Relaxed structures: LaAu2Si2

Biaxial strain was applied to LaAu2Si2 in the (001) plane. Positive strain is tensile. The atoms and the rest of the lattice relaxed, so that the only stress is the imposed one.

LaAu2Si2 (I4/mmm), relaxed in r2SCAN (VASP):
{"group": "I4/mmm", "cell": {"a": 4.37, "c": 10.242}, "sites": [["Au", "4d", 0, 0.5, 0.25], ["La", "2a", 0, 0, 0], ["Si", "4e", 0, 0, 0.3847]]}

LaAu2Si2 (I4/mmm), -0.5% biaxial strain in the (001) plane, relaxed in r2SCAN (VASP):
{"group": "I4/mmm", "cell": {"a": 4.348, "c": 10.29}, "sites": [["Au", "4d", 0, 0.5, 0.25], ["La", "2a", 0, 0, 0], ["Si", "4e", 0, 0, 0.3852]]}

LaAu2Si2 (I4/mmm), -0.5% biaxial strain in the (001) plane, relaxed in PBEsol (VASP):
{"group": "I4/mmm", "cell": {"a": 4.297, "c": 10.261}, "sites": [["Au", "4d", 0, 0.5, 0.25], ["La", "2a", 0, 0, 0], ["Si", "4e", 0, 0, 0.3851]]}

LaAu2Si2 (I4/mmm), -1% biaxial strain in the (001) plane, relaxed in r2SCAN (VASP):
{"group": "I4/mmm", "cell": {"a": 4.327, "c": 10.337}, "sites": [["Au", "4d", 0, 0.5, 0.25], ["La", "2a", 0, 0, 0], ["Si", "4e", 0, 0, 0.3857]]}

LaAu2Si2 (I4/mmm), -1% biaxial strain in the (001) plane, relaxed in PBEsol (VASP):
{"group": "I4/mmm", "cell": {"a": 4.275, "c": 10.311}, "sites": [["Au", "4d", 0, 0.5, 0.25], ["La", "2a", 0, 0, 0], ["Si", "4e", 0, 0, 0.3856]]}

LaAu2Si2 (I4/mmm), -1.5% biaxial strain in the (001) plane, relaxed in r2SCAN (VASP):
{"group": "I4/mmm", "cell": {"a": 4.305, "c": 10.385}, "sites": [["Au", "4d", 0, 0.5, 0.25], ["La", "2a", 0, 0, 0], ["Si", "4e", 0, 0, 0.3862]]}

LaAu2Si2 (I4/mmm), -1.5% biaxial strain in the (001) plane, relaxed in PBEsol (VASP):
{"group": "I4/mmm", "cell": {"a": 4.254, "c": 10.361}, "sites": [["Au", "4d", 0, 0.5, 0.25], ["La", "2a", 0, 0, 0], ["Si", "4e", 0, 0, 0.3862]]}

LaAu2Si2 (I4/mmm), -1.5% biaxial strain in the (001) plane, other dimensions held, relaxed in r2SCAN (VASP):
{"group": "I4/mmm", "cell": {"a": 4.305, "c": 10.242}, "sites": [["Au", "4d", 0, 0.5, 0.25], ["La", "2a", 0, 0, 0], ["Si", "4e", 0, 0, 0.3857]]}

LaAu2Si2 (I4/mmm), -1.5% biaxial strain in the (001) plane, other dimensions held, relaxed in PBEsol (VASP):
{"group": "I4/mmm", "cell": {"a": 4.254, "c": 10.212}, "sites": [["Au", "4d", 0, 0.5, 0.25], ["La", "2a", 0, 0, 0], ["Si", "4e", 0, 0, 0.3857]]}
